Computed properties of Au3Ag5Sn8 (Pm)

Au3Ag5Sn8 was modelled from Au3Cu5Sn8 (Pm; itself made from SnCu by substitution) by replacing Cu by Ag.

VASP relaxed the cell in PBEsol, with PBE PAW potentials (Ag, Sn_d, Au), a 500 eV cutoff, Gaussian smearing of 0.1 eV. A copy was also relaxed with the machine-learned potential MACE-MPA-0.

Computing times, on virtual CPUs of a shared Intel Xeon (Granite Rapids) server
Method | k-points | One run
PBEsol (VASP) | 5×8×3 | not given
r2SCAN+SOC (our DFT code) | 5×8×3 | 15 min on 8 CPUs
MACE-MPA-0 | n/a | under 1 s on 1 CPU
One run is the wall time to compute the 16-atom cell from scratch, at fixed geometry with those k-points, plus any analysis of its bands, orbitals and charges, which differs between methods.

The density of states is a broadened average over interpolated bands, and can be 20% or more from the value at the Fermi level itself.

The crystal is monoclinic (Pm). Its primitive cell in extended XYZ format, in Å:
16
Lattice="0.004 0 -7.4431 0 -4.361 0 -11.071 0 0.0206" pbc="T T T"
Ag -11.053 0 -7.417
Ag -8.321 0 0.012
Ag -11.059 -2.181 -3.709
Ag -5.546 -2.181 -3.713
Ag -8.294 -2.181 -3.701
Sn -1.422 -2.181 -1.222
Sn -4.128 -2.181 -6.232
Sn -6.901 -2.181 -1.188
Sn -9.659 -2.181 -6.204
Sn -1.429 0 -4.926
Sn -4.123 0 -2.488
Sn -6.923 0 -4.933
Sn -9.683 0 -2.497
Au -2.744 0 -0.004
Au -5.545 0 -7.426
Au -2.777 -2.181 -3.711

Property | Method and value
Formation energy (eV/atom) | PBEsol gives −0.096, MACE-MPA-0 gives −0.061
Volume per atom (Å³) | PBEsol gives 22.46, MACE-MPA-0 gives 24.05
Bulk modulus (GPa) | MACE-MPA-0 gives 56
Density of states within 0.4 eV of E_F (states/eV per atom) | PBEsol gives 0.34

It has no band gap in PBEsol.

At 0 K, MACE-MPA-0 finds no imaginary vibration in a supercell of 32 atoms.